Relaxed structures: CaSc2ZrO6

Films of CaSc2ZrO6 with (010) faces were cut to different thicknesses. Each has the bulk's composition, and bare surfaces. Indices refer to the conventional cell of the ordered crystal (P21/c). The in-plane lattice was held at the bulk's, and all atoms relaxed.

The (010) surface of CaSc2ZrO6 (P21/c), 5.1 Å film, relaxed in PBEsol (VASP):
20
Lattice="5.5071 0 0 -0.2621 8.8827 0 0 0 17.6705" pbc="T T F"
O 1.505 5.66 6.709
Ca 2.593 8.196 6.875
O 0.368 8.369 6.951
O 1.568 2.601 7.097
Zr 2.434 4.23 7.676
Sc -0.018 6.532 7.702
Sc 0.285 1.241 7.844
O 3.816 0.962 8.046
O 4.511 4.312 8.117
O 3.525 6.753 8.199
O 0.772 6.753 9.472
O 1.062 0.962 9.625
O 1.757 4.312 9.554
Sc 3.039 1.241 9.827
Zr 5.188 4.23 9.995
Sc 2.735 6.532 9.969
O 4.322 2.601 10.573
O 3.122 8.369 10.72
Ca -0.16 8.196 10.796
O 4.258 5.66 10.961

The (010) surface of CaSc2ZrO6 (P21/c), 7.7 Å film, relaxed in PBEsol (VASP):
30
Lattice="5.5071 0 0 -0.2621 8.8827 0 0 0 20.2409" pbc="T T F"
O 0.922 5.247 6.537
O 0.546 8.468 6.808
O 2.328 2.55 6.904
Ca 2.745 8.509 7.324
O 3.468 6.403 7.398
Sc -0.062 6.624 7.418
Sc 0.698 1.466 7.503
Zr 2.46 4.486 7.47
O 4.455 0.966 8.36
O 4.282 3.879 8.475
O 1.782 0.868 9.046
O 1.627 3.775 9.188
Sc 3.244 2.268 9.273
O 0.554 6.431 9.386
Ca 0 0 10.12
Zr -0.131 4.441 10.12
O 4.691 2.452 10.855
Sc 2.001 6.615 10.968
O 3.618 5.108 11.053
O 3.463 8.015 11.195
O 0.962 5.003 11.766
O 0.79 7.917 11.881
Sc 4.547 7.417 12.738
Sc 5.307 2.259 12.823
O 1.777 2.48 12.843
Zr 2.785 4.396 12.771
Ca 2.5 0.373 12.917
O 2.917 6.332 13.337
O 4.699 0.414 13.433
O 4.323 3.636 13.704

The (010) surface of CaSc2ZrO6 (P21/c), 10.3 Å film, relaxed in PBEsol (VASP):
40
Lattice="5.5071 0 0 -0.2621 8.8827 0 0 0 22.8113" pbc="T T F"
O 1.158 5.254 6.395
O 0.657 8.542 6.594
Sc 0.092 6.678 7.074
O 2.052 2.769 7.349
O 3.71 6.309 7.384
Sc 0.552 1.364 7.48
Ca 2.649 8.256 7.704
Zr 2.376 4.798 7.837
O 4.349 0.938 8.442
O 1.35 6.548 8.728
O 4.266 3.835 8.828
O 1.555 0.748 9.092
Sc 2.909 2.24 9.131
O 1.578 3.935 9.695
Ca 5.324 0.531 10.506
Zr 5.185 3.872 10.601
Sc 1.952 6.647 10.637
O 3.704 2.365 11.084
O 3.558 5.304 11.08
O 3.473 7.894 11.119
O 0.951 2.365 11.727
O 0.804 5.304 11.731
O 0.72 7.894 11.692
Zr 2.432 3.872 12.21
Sc 4.705 6.647 12.174
Ca 2.571 0.531 12.305
O 4.331 3.935 13.116
O 4.309 0.748 13.719
Sc 0.155 2.24 13.68
O 1.512 3.835 13.983
O 4.104 6.548 14.084
O 1.596 0.938 14.369
Zr 5.129 4.798 14.975
Ca -0.105 8.256 15.108
Sc 3.306 1.364 15.331
O 0.957 6.309 15.428
O 4.805 2.769 15.463
Sc 2.846 6.678 15.737
O 3.411 8.542 16.217
O 3.912 5.254 16.417
